Trigonal CsKClI from first principles

The starting structure is that of KCl (Fm-3m), with half of the Cl replaced by I and half of the K replaced by Cs in one ordered arrangement.

We optimised the atoms and lattice with plane-wave PBE in VASP, keeping the symmetry. We then ran the hybrid HSE06@PBE (GPAW) on the result. For comparison we relaxed it with the machine-learned potential PET-MAD-S 1.6 and r2SCAN (VASP).

Computing times, on virtual CPUs of a shared server
Method | k-points | One run
PBE (VASP) | 7×7×7 | not given
r2SCAN (VASP) | 7×7×7 | not given
HSE06@PBE (GPAW) | 4×4×4 | 4.6 min on 2 CPUs
PET-MAD-S 1.6 | n/a | under 1 s on 1 CPU
One run is the wall time to compute the 4-atom cell from scratch, at fixed geometry with those k-points, plus any analysis of its bands, orbitals and charges, which differs between methods.

Spin-orbit coupling is left out of the properties listed below, though the crystal holds I. The formation energy's elemental references include the I2 molecule.

The crystal is trigonal, R3m (No. 160, hexagonal axes), with a = 5.000 Å, c = 25.018 Å. Its sites are Cl 3a (0, 0, 0.2427); K 3a (0, 0, 0.5083); I 3a (0, 0, 0.7583); Cs 3a (0, 0, 0.9907). Cs has 3 Cl at 3.53 and 3 I at 3.83 Å; K has 3 Cl at 3.35 and 3 I at 3.56 Å.

At 0 K, PBE finds no imaginary vibration at the zone centre.

Band gap (eV): PBE gives 3.79, HSE06@PBE gives 4.71, r2SCAN gives 4.36
Formation energy (eV/atom): PBE gives −1.784, PET-MAD-S 1.6 gives −2.045, r2SCAN gives −2.017
Volume per atom (Å³): PBE gives 45.13, PET-MAD-S 1.6 gives 42.98, r2SCAN gives 43.52
Mean static permittivity: PBE gives 6.3
Bulk modulus (GPa): PBE gives 11, PET-MAD-S 1.6 gives 13
Harmonic-mean electron mass (m_e): PBE gives 0.392, r2SCAN gives 0.401
Harmonic-mean hole mass (m_e): r2SCAN gives 1.64
Mean electronic permittivity: PBE gives 2.60

In PBE the gap is direct; the valence edge is mainly I p; the conduction edge is mainly I s, Cs s, Cl s and K s.